Relaxed structures: Ca3Cu2O4Cl2

In Ca3Cu2O4Cl2, every Ca atom was replaced by Mg or Zn. Each began in the structure of Ca3Cu2O4Cl2, and the atoms and the lattice relaxed within its symmetry.

Ca3Cu2O4Cl2 (I4/mmm), relaxed in r2SCAN+D3(BJ) (VASP):
{"group": "I4/mmm", "cell": {"a": 3.837, "c": 21.064}, "sites": [["Ca", "2a", 0, 0, 0], ["Ca", "4e", 0, 0, 0.1485], ["Cl", "4e", 0, 0, 0.2974], ["Cu", "4e", 0, 0, 0.4292], ["O", "8g", 0, 0.5, 0.0751]]}

Ca3Cu2O4Cl2 (I4/mmm), relaxed in rev-vdW-DF2 (VASP):
{"group": "I4/mmm", "cell": {"a": 3.857, "c": 21.136}, "sites": [["Ca", "2a", 0, 0, 0], ["Ca", "4e", 0, 0, 0.1486], ["Cl", "4e", 0, 0, 0.2972], ["Cu", "4e", 0, 0, 0.4298], ["O", "8g", 0, 0.5, 0.0753]]}

Ca3Cu2O4Cl2 (I4/mmm), relaxed in LDA (SIESTA):
{"group": "I4/mmm", "cell": {"a": 3.796, "c": 20.553}, "sites": [["Ca", "2a", 0, 0, 0], ["Ca", "4e", 0, 0, 0.1497], ["Cl", "4e", 0, 0, 0.2965], ["Cu", "4e", 0, 0, 0.43], ["O", "8g", 0, 0.5, 0.0758]]}

Mg3Cu2O4Cl2 (I4/mmm), unstable to distortion according to a learned potential, relaxed in rev-vdW-DF2 (VASP):
{"group": "I4/mmm", "cell": {"a": 3.762, "c": 19.551}, "sites": [["Cl", "4e", 0, 0, 0.2959], ["Cu", "4e", 0, 0, 0.4326], ["Mg", "2a", 0, 0, 0], ["Mg", "4e", 0, 0, 0.144], ["O", "8g", 0, 0.5, 0.0746]]}

Mg3Cu2O4Cl2 (I4/mmm), unstable to distortion according to a learned potential, relaxed in LDA (SIESTA):
{"group": "I4/mmm", "cell": {"a": 3.717, "c": 19.101}, "sites": [["Cl", "4e", 0, 0, 0.295], ["Cu", "4e", 0, 0, 0.433], ["Mg", "2a", 0, 0, 0], ["Mg", "4e", 0, 0, 0.1458], ["O", "8g", 0, 0.5, 0.0751]]}

Zn3Cu2O4Cl2 (I4/mmm), unstable to distortion according to a learned potential, relaxed in rev-vdW-DF2 (VASP):
{"group": "I4/mmm", "cell": {"a": 3.845, "c": 18.172}, "sites": [["Cl", "4e", 0, 0, 0.2861], ["Cu", "4e", 0, 0, 0.4275], ["O", "8g", 0, 0.5, 0.0792], ["Zn", "2a", 0, 0, 0], ["Zn", "4e", 0, 0, 0.1533]]}

Zn3Cu2O4Cl2 (I4/mmm), unstable to distortion according to a learned potential, relaxed in LDA (SIESTA):
{"group": "I4/mmm", "cell": {"a": 3.753, "c": 17.895}, "sites": [["Cl", "4e", 0, 0, 0.2885], ["Cu", "4e", 0, 0, 0.43], ["O", "8g", 0, 0.5, 0.0784], ["Zn", "2a", 0, 0, 0], ["Zn", "4e", 0, 0, 0.1522]]}
